Relaxed structures: Rb2AuCl

A uniaxial stress strained Rb2AuCl along [010]. Positive strain is tensile. Indices refer to the conventional cell of the ordered crystal (Cmcm). The atoms and the rest of the lattice relaxed, so that the only stress is the imposed one.

Rb2AuCl (Cmcm), relaxed in PBEsol (our DFT code):
{"group": "Cmcm", "cell": {"a": 4.692, "b": 25.747, "c": 4.692}, "sites": [["Au", "4c", 0, 0.4685, 0.25], ["Cl", "4c", 0, 0.1901, 0.25], ["Rb", "4c", 0, 0.0664, 0.25], ["Rb", "4c", 0, 0.316, 0.25]]}

Rb2AuCl (Cmcm), relaxed in r2SCAN (our DFT code):
{"group": "Cmcm", "cell": {"a": 4.735, "b": 25.994, "c": 4.762}, "sites": [["Au", "4c", 0, 0.4661, 0.75], ["Cl", "4c", 0, 0.1899, 0.75], ["Rb", "4c", 0, 0.0659, 0.75], ["Rb", "4c", 0, 0.3161, 0.75]]}

Rb2AuCl (Cmcm), relaxed in TM (VASP):
{"group": "Cmcm", "cell": {"a": 4.679, "b": 25.751, "c": 4.711}, "sites": [["Au", "4c", 0, 0.4675, 0.75], ["Cl", "4c", 0, 0.1905, 0.75], ["Rb", "4c", 0, 0.0664, 0.75], ["Rb", "4c", 0, 0.3167, 0.75]]}

Rb2AuCl (Cmcm), -2.4% uniaxial strain along [010], relaxed in HSE06 (our DFT code):
{"group": "Cmcm", "cell": {"a": 4.81, "b": 25.687, "c": 4.86}, "sites": [["Au", "4c", 0, 0.4653, 0.75], ["Cl", "4c", 0, 0.1898, 0.75], ["Rb", "4c", 0, 0.0658, 0.75], ["Rb", "4c", 0, 0.3159, 0.75]]}

Rb2AuCl (Cmcm), -2.4% uniaxial strain along [010], relaxed in PBEsol (our DFT code):
{"group": "Cmcm", "cell": {"a": 4.723, "b": 25.129, "c": 4.712}, "sites": [["Au", "4c", 0, 0.4678, 0.25], ["Cl", "4c", 0, 0.1902, 0.25], ["Rb", "4c", 0, 0.0659, 0.25], ["Rb", "4c", 0, 0.3172, 0.25]]}

Rb2AuCl (Cmcm), -2.4% uniaxial strain along [010], relaxed in r2SCAN (our DFT code):
{"group": "Cmcm", "cell": {"a": 4.762, "b": 25.367, "c": 4.785}, "sites": [["Au", "4c", 0, 0.4655, 0.75], ["Cl", "4c", 0, 0.1899, 0.75], ["Rb", "4c", 0, 0.0652, 0.75], ["Rb", "4c", 0, 0.3171, 0.75]]}

Rb2AuCl (Cmcm), -2.4% uniaxial strain along [010], relaxed in TM (VASP):
{"group": "Cmcm", "cell": {"a": 4.711, "b": 25.141, "c": 4.726}, "sites": [["Au", "4c", 0, 0.4668, 0.75], ["Cl", "4c", 0, 0.1905, 0.75], ["Rb", "4c", 0, 0.0656, 0.75], ["Rb", "4c", 0, 0.3178, 0.75]]}

Rb2AuCl (Cmcm), -1.2% uniaxial strain along [010], relaxed in HSE06 (our DFT code):
{"group": "Cmcm", "cell": {"a": 4.796, "b": 26.002, "c": 4.845}, "sites": [["Au", "4c", 0, 0.4656, 0.75], ["Cl", "4c", 0, 0.1898, 0.75], ["Rb", "4c", 0, 0.0661, 0.75], ["Rb", "4c", 0, 0.3154, 0.75]]}

Rb2AuCl (Cmcm), -1.2% uniaxial strain along [010], relaxed in PBEsol (our DFT code):
{"group": "Cmcm", "cell": {"a": 4.707, "b": 25.438, "c": 4.701}, "sites": [["Au", "4c", 0, 0.4681, 0.25], ["Cl", "4c", 0, 0.1902, 0.25], ["Rb", "4c", 0, 0.0662, 0.25], ["Rb", "4c", 0, 0.3166, 0.25]]}

Rb2AuCl (Cmcm), -1.2% uniaxial strain along [010], relaxed in r2SCAN (our DFT code):
{"group": "Cmcm", "cell": {"a": 4.748, "b": 25.678, "c": 4.772}, "sites": [["Au", "4c", 0, 0.4658, 0.75], ["Cl", "4c", 0, 0.1899, 0.75], ["Rb", "4c", 0, 0.0656, 0.75], ["Rb", "4c", 0, 0.3166, 0.75]]}

Rb2AuCl (Cmcm), -1.2% uniaxial strain along [010], relaxed in TM (VASP):
{"group": "Cmcm", "cell": {"a": 4.694, "b": 25.45, "c": 4.718}, "sites": [["Au", "4c", 0, 0.4671, 0.75], ["Cl", "4c", 0, 0.1905, 0.75], ["Rb", "4c", 0, 0.0661, 0.75], ["Rb", "4c", 0, 0.3173, 0.75]]}

Rb2AuCl (Cmcm), +1.2% uniaxial strain along [010], relaxed in HSE06 (our DFT code):
{"group": "Cmcm", "cell": {"a": 4.771, "b": 26.634, "c": 4.818}, "sites": [["Au", "4c", 0, 0.4663, 0.75], ["Cl", "4c", 0, 0.1898, 0.75], ["Rb", "4c", 0, 0.0666, 0.75], ["Rb", "4c", 0, 0.3144, 0.75]]}

Rb2AuCl (Cmcm), +1.2% uniaxial strain along [010], relaxed in PBEsol (our DFT code):
{"group": "Cmcm", "cell": {"a": 4.678, "b": 26.056, "c": 4.683}, "sites": [["Au", "4c", 0, 0.4688, 0.75], ["Cl", "4c", 0, 0.1901, 0.75], ["Rb", "4c", 0, 0.0666, 0.75], ["Rb", "4c", 0, 0.3154, 0.75]]}

Rb2AuCl (Cmcm), +1.2% uniaxial strain along [010], relaxed in r2SCAN (our DFT code):
{"group": "Cmcm", "cell": {"a": 4.723, "b": 26.302, "c": 4.75}, "sites": [["Au", "4c", 0, 0.4665, 0.75], ["Cl", "4c", 0, 0.1899, 0.75], ["Rb", "4c", 0, 0.0661, 0.75], ["Rb", "4c", 0, 0.3155, 0.75]]}

Rb2AuCl (Cmcm), +1.2% uniaxial strain along [010], relaxed in TM (VASP):
{"group": "Cmcm", "cell": {"a": 4.664, "b": 26.068, "c": 4.704}, "sites": [["Au", "4c", 0, 0.468, 0.75], ["Cl", "4c", 0, 0.1905, 0.75], ["Rb", "4c", 0, 0.0667, 0.75], ["Rb", "4c", 0, 0.3161, 0.75]]}

Rb2AuCl (Cmcm), +2.4% uniaxial strain along [010], relaxed in HSE06 (our DFT code):
{"group": "Cmcm", "cell": {"a": 4.761, "b": 26.95, "c": 4.806}, "sites": [["Au", "4c", 0, 0.4668, 0.75], ["Cl", "4c", 0, 0.1898, 0.75], ["Rb", "4c", 0, 0.0667, 0.75], ["Rb", "4c", 0, 0.3138, 0.75]]}

Rb2AuCl (Cmcm), +2.4% uniaxial strain along [010], relaxed in PBEsol (our DFT code):
{"group": "Cmcm", "cell": {"a": 4.665, "b": 26.365, "c": 4.675}, "sites": [["Au", "4c", 0, 0.4692, 0.75], ["Cl", "4c", 0, 0.1901, 0.75], ["Rb", "4c", 0, 0.0668, 0.75], ["Rb", "4c", 0, 0.3148, 0.75]]}

Rb2AuCl (Cmcm), +2.4% uniaxial strain along [010], relaxed in r2SCAN (our DFT code):
{"group": "Cmcm", "cell": {"a": 4.713, "b": 26.614, "c": 4.74}, "sites": [["Au", "4c", 0, 0.467, 0.75], ["Cl", "4c", 0, 0.1899, 0.75], ["Rb", "4c", 0, 0.0663, 0.75], ["Rb", "4c", 0, 0.315, 0.75]]}

Rb2AuCl (Cmcm), +2.4% uniaxial strain along [010], relaxed in TM (VASP):
{"group": "Cmcm", "cell": {"a": 4.65, "b": 26.377, "c": 4.698}, "sites": [["Au", "4c", 0, 0.4684, 0.75], ["Cl", "4c", 0, 0.1905, 0.75], ["Rb", "4c", 0, 0.0669, 0.75], ["Rb", "4c", 0, 0.3155, 0.75]]}

Rb2AuCl (Cmcm), +2.4% uniaxial strain along [010], other dimensions held, relaxed in HSE06 (our DFT code):
{"group": "Cmcm", "cell": {"a": 4.783, "b": 26.95, "c": 4.831}, "sites": [["Au", "4c", 0, 0.4668, 0.75], ["Cl", "4c", 0, 0.1897, 0.75], ["Rb", "4c", 0, 0.0665, 0.75], ["Rb", "4c", 0, 0.3138, 0.75]]}

Rb2AuCl (Cmcm), +2.4% uniaxial strain along [010], other dimensions held, relaxed in PBEsol (our DFT code):
{"group": "Cmcm", "cell": {"a": 4.692, "b": 26.365, "c": 4.692}, "sites": [["Au", "4c", 0, 0.4694, 0.25], ["Cl", "4c", 0, 0.1899, 0.25], ["Rb", "4c", 0, 0.0665, 0.25], ["Rb", "4c", 0, 0.3147, 0.25]]}

Rb2AuCl (Cmcm), +2.4% uniaxial strain along [010], other dimensions held, relaxed in r2SCAN (our DFT code):
{"group": "Cmcm", "cell": {"a": 4.735, "b": 26.614, "c": 4.761}, "sites": [["Au", "4c", 0, 0.4671, 0.75], ["Cl", "4c", 0, 0.1898, 0.75], ["Rb", "4c", 0, 0.0661, 0.75], ["Rb", "4c", 0, 0.3149, 0.75]]}

Rb2AuCl (Cmcm), +2.4% uniaxial strain along [010], other dimensions held, relaxed in TM (VASP):
{"group": "Cmcm", "cell": {"a": 4.678, "b": 26.377, "c": 4.71}, "sites": [["Au", "4c", 0, 0.4686, 0.75], ["Cl", "4c", 0, 0.1903, 0.75], ["Rb", "4c", 0, 0.0667, 0.75], ["Rb", "4c", 0, 0.3154, 0.75]]}
